Ba2PdS (Imma)

This crystal was modelled from Ba2PdSe (R-3m) by replacing Se by S, then rearranging the S and Pd atoms into a pattern of space group Imma.

Structure relaxed by HSE06 in the program VASP. Also run on that structure: the hybrid HSE12s (VASP). Relaxed separately: r2SCAN (VASP) and the machine-learned potential PET-OMat-S.

Computing times, on virtual CPUs of a shared Intel Xeon server
Method | k-points | One run
HSE06 (VASP) | 2×2×2 | 19 min on 16 CPUs
r2SCAN (VASP) | 4×4×4 | 5.9 min on 16 CPUs
HSE12s (VASP) | 2×2×2 | 11 min on 16 CPUs
PET-OMat-S | n/a | under 1 s on 1 CPU
One run is the wall time to compute the 16-atom cell from scratch, at fixed geometry with those k-points, plus any analysis of its bands, orbitals and charges, which differs between methods. Semilocal runs correct the energies, forces and stresses of HSE06 (VASP) for a coarse k-mesh, and a single run's time leaves them out.

The formation energy's elemental references include the S8 molecule. HSE12s is a refit of the screened hybrid HSE06, with more exact exchange of half the range. The HSE06 k-mesh is coarse, which can put its gap about 0.05 eV off.

Orthorhombic, Imma (No. 74), with a = 9.117 Å, b = 12.934 Å, c = 9.174 Å
S 4d (1/4, 1/4, 3/4), 4a (0, 0, 0)
Pd 4b (0, 0, 1/2), 4c (1/4, 1/4, 1/4)
Ba 8g (1/4, 0.0025, 3/4), 4e (0, 3/4, 0.002), 4e (0, 1/4, 0.508)

Property | Method and value
Band gap (eV) | HSE06 gives 0.53, r2SCAN gives 0.45, HSE12s gives 0.33
Formation energy (eV/atom) | HSE06 gives −1.400, r2SCAN gives −1.420, PET-OMat-S gives −1.215
Volume per atom (Å³) | HSE06 gives 33.81, r2SCAN gives 33.57, PET-OMat-S gives 34.57
Bulk modulus (GPa) | PET-OMat-S gives 33
Harmonic-mean electron mass (m_e) | r2SCAN gives 0.339
Harmonic-mean hole mass (m_e) | r2SCAN gives 0.15

In HSE06 the gap is nearly direct in this ordered cell; the valence edge is mainly Pd s and Ba p.

At 0 K, PET-OMat-S finds no imaginary vibration at the zone centre. In HSE06 another ordering, of space group P4/mmm, lies 5 meV/atom lower.